Relaxed structures: Cs2CdI4

In Cs2CdI4, one Cd atom in 4 was replaced by Ca, In or Au. All runs used one cell of 28 atoms, in which the atoms and the lattice relaxed.

Cs2CdI4 (P21/m), relaxed in r2SCAN:
{"group": "P2_1/m", "cell": {"a": 8.052, "b": 8.472, "c": 11.067, "beta": 110.02}, "sites": [["Cd", "2e", 0.3031, 0.75, 0.7175], ["Cs", "2e", 0.2034, 0.25, 0.9135], ["Cs", "2e", 0.3051, 0.25, 0.4628], ["I", "2e", 0.0774, 0.75, 0.8599], ["I", "2e", 0.1345, 0.75, 0.4482], ["I", "4f", 0.4691, 0.5103, 0.2188]]}

Cs2CdI4 (P21/m), relaxed in r2SCAN+D3(BJ)-ATM:
{"group": "P2_1/m", "cell": {"a": 7.919, "b": 8.366, "c": 10.993, "beta": 110.22}, "sites": [["Cd", "2e", 0.3061, 0.75, 0.7189], ["Cs", "2e", 0.2001, 0.25, 0.911], ["Cs", "2e", 0.306, 0.25, 0.4638], ["I", "2e", 0.0773, 0.75, 0.8613], ["I", "2e", 0.1353, 0.75, 0.4474], ["I", "4f", 0.462, 0.5124, 0.2165]]}

Ca substituting for Cd in Cs2CdI4 (P21/m), 1 in 4, relaxed in r2SCAN:
28
Lattice="-4.275 0 10.4544 8.2166 -8.5009 -0.1555 8.2166 8.5009 -0.1555" pbc="T T T"
Cs 10.267 -2.066 0.629
Cs 2.051 -2.185 0.784
I 9.22 -6.376 1.187
I 9.454 2.125 1.205
I 13.382 -0.082 2.034
I 5.165 -4.169 2.19
I 5.254 -0.112 2.246
I 5.254 4.362 2.246
Cd 11.808 2.125 2.706
Ca 3.457 2.125 2.979
I 8.965 -2.286 4.437
I 0.748 -1.965 4.593
Cs 7.649 2.125 4.587
Cs 7.46 -6.376 4.67
Cs 4.621 -2.177 5.532
I 11.492 2.125 5.511
Cs 4.621 6.427 5.532
I 3.17 2.125 5.927
Cd 8.61 -2.17 7.231
Cd 0.393 -2.08 7.387
I 7.001 0.054 7.837
I 7.001 4.197 7.837
I 6.986 -4.328 7.987
I -1.231 0.078 8.142
I 2.742 -2.16 8.882
I 2.742 6.411 8.882
Cs 10.046 2.125 9.286
Cs 1.889 2.125 9.543

Ca substituting for Cd in Cs2CdI4 (P21/m), 1 in 4, relaxed in PBEsol:
28
Lattice="-4.2182 0 10.2451 8.0674 -8.3091 -0.1687 8.0674 8.3091 -0.1687" pbc="T T T"
Cs 10.123 -2.002 0.573
Cs 2.056 -2.152 0.741
I 9.051 -6.232 1.113
I 9.312 2.077 1.096
I 13.19 -0.113 1.954
I 5.123 -4.042 2.122
I 5.174 -0.119 2.227
I 5.174 4.273 2.227
Cd 11.632 2.077 2.605
Ca 3.368 2.077 2.97
I 8.8 -2.336 4.29
Cs 7.561 2.077 4.43
I 0.732 -1.818 4.458
Cs 7.333 -6.232 4.558
Cs 4.482 -2.147 5.431
I 11.313 2.077 5.381
Cs 4.482 6.301 5.431
I 3.089 2.077 5.887
Cd 8.42 -2.14 7.045
Cd 0.352 -2.015 7.214
I 6.826 0.075 7.608
I 6.826 4.079 7.608
I 6.794 -4.256 7.824
I -1.274 0.101 7.992
I 2.655 -2.138 8.732
I 2.655 6.292 8.732
Cs 9.813 2.077 9.071
Cs 1.773 2.077 9.39

Ca substituting for Cd in Cs2CdI4 (P21/m), 1 in 4, relaxed in r2SCAN+D3(BJ)-ATM:
28
Lattice="-4.0759 0 10.3842 8.0128 -8.3932 -0.0813 8.0128 8.3932 -0.0813" pbc="T T T"
Cs 9.968 -2.043 0.773
Cs 1.955 -2.154 0.854
I 8.995 -6.295 1.257
I 9.207 2.098 1.307
I 13.125 -0.102 2.111
I 5.113 -4.095 2.192
I 5.225 -0.131 2.222
I 5.225 4.328 2.222
Cd 11.56 2.098 2.788
Ca 3.438 2.098 2.944
I 8.752 -2.226 4.523
I 0.739 -1.971 4.605
Cs 7.31 -6.295 4.747
Cs 7.458 2.098 4.691
Cs 4.59 -2.143 5.517
Cs 4.59 6.34 5.517
I 11.267 2.098 5.597
I 3.205 2.098 5.892
Cd 8.432 -2.13 7.325
Cd 0.419 -2.067 7.407
I 6.82 0.076 7.942
I 6.82 4.12 7.942
I 6.831 -4.297 8.064
I -1.182 0.1 8.145
I 2.776 -2.147 8.868
I 2.776 6.343 8.868
Cs 9.903 2.098 9.307
Cs 1.979 2.098 9.474

In substituting for Cd in Cs2CdI4 (P21/m), 1 in 4, spin-polarized, relaxed in r2SCAN:
28
Lattice="-4.0925 0 10.5138 8.0895 -8.4423 -0.0658 8.0895 8.4423 -0.0658" pbc="T T T"
Cs 10.102 -2.12 0.747
Cs 2.013 -2.101 0.813
I 9.216 -6.332 1.056
I 9.298 2.111 1.393
I 13.241 -0.097 2.204
I 5.152 -4.124 2.27
I 5.098 -0.048 2.347
I 5.098 4.27 2.347
Cd 11.656 2.111 2.887
In 3.325 2.111 3.138
I 8.878 -2.179 4.59
Cs 7.561 -6.332 4.692
I 0.788 -2.042 4.655
Cs 7.491 2.111 4.789
Cs 4.632 -2.147 5.639
Cs 4.632 6.368 5.639
I 11.363 2.111 5.691
I 3.492 2.111 6.136
Cd 8.554 -2.139 7.395
Cd 0.464 -2.082 7.461
I 6.938 -4.325 8.051
I -1.152 0.104 8.117
I 6.952 0.058 8.07
I 6.952 4.163 8.07
I 2.783 -2.088 9.005
I 2.783 6.309 9.005
Cs 9.985 2.111 9.483
Cs 1.915 2.111 9.663

In substituting for Cd in Cs2CdI4 (P21/m), 1 in 4, spin-polarized, relaxed in PBEsol:
28
Lattice="-4.0113 0 10.2997 7.9108 -8.2633 -0.0715 7.9108 8.2633 -0.0715" pbc="T T T"
Cs 9.908 -2.063 0.73
Cs 1.997 -2.069 0.801
I 8.977 -6.198 1.061
I 9.09 2.066 1.32
I 12.991 -0.121 2.135
I 5.081 -4.011 2.206
I 5.076 -0.1 2.264
I 5.076 4.231 2.264
Cd 11.42 2.066 2.806
In 3.314 2.066 3.038
I 8.648 -2.157 4.472
I 0.737 -1.975 4.543
Cs 7.381 -6.198 4.609
Cs 7.349 2.066 4.665
Cs 4.501 -2.103 5.518
Cs 4.501 6.235 5.518
I 11.133 2.066 5.581
I 3.391 2.066 6
Cd 8.331 -2.095 7.247
Cd 0.42 -2.036 7.319
I 6.725 -4.256 7.913
I 6.735 0.085 7.894
I 6.735 4.047 7.894
I -1.185 0.124 7.985
I 2.719 -2.053 8.839
I 2.719 6.185 8.839
Cs 9.724 2.066 9.277
Cs 1.849 2.066 9.454

In substituting for Cd in Cs2CdI4 (P21/m), 1 in 4, spin-polarized, relaxed in r2SCAN+D3(BJ)-ATM:
28
Lattice="-3.9336 0 10.4341 7.9191 -8.3376 -0.0094 7.9191 8.3376 -0.0094" pbc="T T T"
Cs 9.871 -2.093 0.845
Cs 1.952 -2.076 0.854
I 9.04 -6.253 1.1
I 9.106 2.084 1.439
I 5.119 -4.051 2.26
I 13.038 -0.117 2.251
I 5.053 -0.062 2.354
I 5.053 4.231 2.354
Cd 11.457 2.084 2.931
In 3.28 2.084 3.143
I 8.709 -2.129 4.624
I 0.79 -2.04 4.634
Cs 7.426 -6.253 4.735
Cs 7.361 2.084 4.837
Cs 4.592 -2.119 5.624
Cs 4.592 6.288 5.624
I 11.189 2.084 5.738
I 3.449 2.084 6.133
Cd 0.49 -2.062 7.443
Cd 8.409 -2.107 7.434
I 6.792 -4.285 8.077
I -1.127 0.117 8.086
I 6.812 0.08 8.118
I 6.812 4.089 8.118
I 2.796 -2.054 8.989
I 2.796 6.222 8.989
Cs 9.867 2.084 9.469
Cs 1.942 2.084 9.615

Au substituting for Cd in Cs2CdI4 (P21/m), 1 in 4, relaxed in r2SCAN:
28
Lattice="-4.1322 0 10.5246 8.0544 -8.2126 -0.1139 8.0544 8.2126 -0.1139" pbc="T T T"
Cs 9.999 -2.162 0.789
Cs 1.944 -1.945 0.903
I 9.221 -6.159 1.331
I 9.227 2.053 1.387
I 13.218 -0.159 2.087
I 5.164 -3.948 2.201
I 5.167 0.005 2.182
I 5.167 4.101 2.182
Cd 11.618 2.053 2.792
Au 3.501 2.053 2.906
I 8.705 -1.979 4.588
Cs 7.528 -6.159 4.711
I 0.651 -2.128 4.701
Cs 7.38 2.053 4.784
Cs 4.538 -1.961 5.565
I 11.341 2.053 5.588
Cs 4.538 6.067 5.565
I 3.28 2.053 5.713
Cd 8.418 -2.042 7.395
Cd 0.363 -2.064 7.509
I 6.797 -4.212 8.048
I -1.257 0.106 8.162
I 6.816 0.104 8.164
I 6.816 4.002 8.164
I 2.748 -2.031 8.949
I 2.748 6.138 8.949
Cs 1.978 2.053 9.449
Cs 10.058 2.053 9.389

Au substituting for Cd in Cs2CdI4 (P21/m), 1 in 4, relaxed in PBEsol:
28
Lattice="-4.0377 0 10.3364 7.8732 -7.9799 -0.1107 7.8732 7.9799 -0.1107" pbc="T T T"
Cs 9.794 -2.116 0.776
Cs 1.921 -1.874 0.886
I 9.028 -5.985 1.282
I 9.01 1.995 1.347
I 12.977 -0.194 2.034
I 5.104 -3.796 2.145
I 5.09 -0.042 2.143
I 5.09 4.032 2.143
Cd 11.38 1.995 2.732
Au 3.44 1.995 2.878
I 8.491 -1.911 4.488
Cs 7.401 -5.985 4.615
I 0.617 -2.079 4.599
Cs 7.226 1.995 4.698
Cs 4.416 -1.895 5.473
I 11.116 1.995 5.5
Cs 4.416 5.885 5.473
I 3.237 1.995 5.637
Cd 8.215 -1.983 7.265
Cd 0.342 -2.007 7.376
I 6.583 -4.117 7.9
I -1.29 0.127 8.011
I 6.614 0.127 8.043
I 6.614 3.863 8.043
I 2.697 -1.967 8.809
I 2.697 5.957 8.809
Cs 9.818 1.995 9.216
Cs 1.879 1.995 9.291

Au substituting for Cd in Cs2CdI4 (P21/m), 1 in 4, relaxed in r2SCAN+D3(BJ)-ATM:
28
Lattice="-4.0093 0 10.4263 7.9108 -8.115 -0.0752 7.9108 8.115 -0.0752" pbc="T T T"
Cs 9.796 -2.131 0.867
Cs 1.886 -1.927 0.942
I 9.045 -6.086 1.355
I 9.056 2.029 1.414
I 13.045 -0.175 2.1
I 5.134 -3.882 2.175
I 5.127 -0.023 2.161
I 5.127 4.08 2.161
Cd 11.444 2.029 2.803
Au 3.466 2.029 2.87
I 8.566 -1.954 4.591
Cs 7.404 -6.086 4.732
I 0.655 -2.103 4.666
Cs 7.254 2.029 4.801
Cs 4.496 -1.934 5.528
Cs 4.496 5.992 5.528
I 11.177 2.029 5.599
I 3.258 2.029 5.686
Cd 8.29 -2.018 7.398
Cd 0.38 -2.04 7.473
I 6.664 -4.172 8.054
I -1.247 0.115 8.129
I 6.688 0.117 8.169
I 6.688 3.94 8.169
I 2.758 -2.009 8.903
I 2.758 6.067 8.903
Cs 9.95 2.029 9.326
Cs 2.008 2.029 9.361
